Relaxed structures: ZrRu

In ZrRu, a fraction x of the Zr atoms was replaced by Hf. Every composition used one cell of 4 atoms with 2 of these sites, and the atoms and the lattice relaxed.

HfZrRu2 (Fm-3m), relaxed in PBE (VASP):
{"group": "Fm-3m", "cell": {"a": 6.511}, "sites": [["Hf", "4a", 0, 0, 0], ["Ru", "8c", 0.25, 0.25, 0.25], ["Zr", "4b", 0, 0, 0.5]]}

HfRu (Pm-3m), relaxed in PBE (VASP):
{"group": "Pm-3m", "cell": {"a": 3.241}, "sites": [["Hf", "1b", 0.5, 0.5, 0.5], ["Ru", "1a", 0, 0, 0]]}
